Bi4P3Se (Pm)

Bi4P3Se was modelled from Bi4As3Se (Pm) by replacing As by P.

How was it computed?
PBEsol: plane-wave DFT, gave the structure
HSE06: hybrid DFT, relaxed for itself
r2SCAN: meta-GGA DFT, relaxed for itself

Computing times, on virtual CPUs of a shared AMD EPYC server
Method | k-points | One run
PBEsol | 5×8×5 | 1.8 min on 1 CPU
r2SCAN | 5×8×5 | 88 s on 1 CPU
HSE06 | 4×7×4 | 97 s on 4 CPUs
One run is the wall time to compute the 8-atom cell from scratch, at fixed geometry with those k-points, plus any analysis of its bands, orbitals and charges, which differs between methods.

PBEsol: This metal's shear constants change too much with the k-mesh or smearing to give. The formation energy's elemental references include orthorhombic P. HSE06 tends to make a metal's bands too wide and its moments too large, so a GGA is often nearer to measurement. The density of states is a broadened average over interpolated bands, and can be 20% or more from the value at the Fermi level itself.

Where are the atoms?
data_Bi4P3Se
_symmetry_space_group_name_H-M 'Pm'
_symmetry_Int_Tables_number 6
_cell_length_a 7.125
_cell_length_b 4.023
_cell_length_c 7.435
_cell_angle_alpha 90
_cell_angle_beta 107.88
_cell_angle_gamma 90
loop_
_atom_site_label
_atom_site_fract_x
_atom_site_fract_y
_atom_site_fract_z
P1 0.7891 0 0.2549
P2 0.292 0 0.7554
P3 0.7859 0.5 0.7533
Se1 0.2907 0.5 0.2549
Bi1 0.9985 0 0.9965
Bi2 0.5244 0 0.5199
Bi3 0.9945 0.5 0.4877
Bi4 0.5072 0.5 0.9779

What does the calculation predict?
Property | Method and value
Formation energy (eV/atom) | PBEsol gives 0.001, HSE06 gives 0.060, r2SCAN gives 0.036
Volume per atom (Å³) | PBEsol gives 25.35, HSE06 gives 26.30, r2SCAN gives 26.69
Bulk modulus (GPa) | PBEsol gives 55, HSE06 gives 44, r2SCAN gives 44
Density of states at E_F (states/eV per atom) | PBEsol gives 0.36, HSE06 gives 0.29, r2SCAN gives 0.35

It has no band gap in PBEsol, and the states at the Fermi level are mainly Bi p. It has none in HSE06 either. The machine-learned potential MACE-MPA-0 has no result, as it relaxes the parent to another structure.

What is known of its stability?
At 0 K, PBEsol finds no imaginary vibration at the zone centre.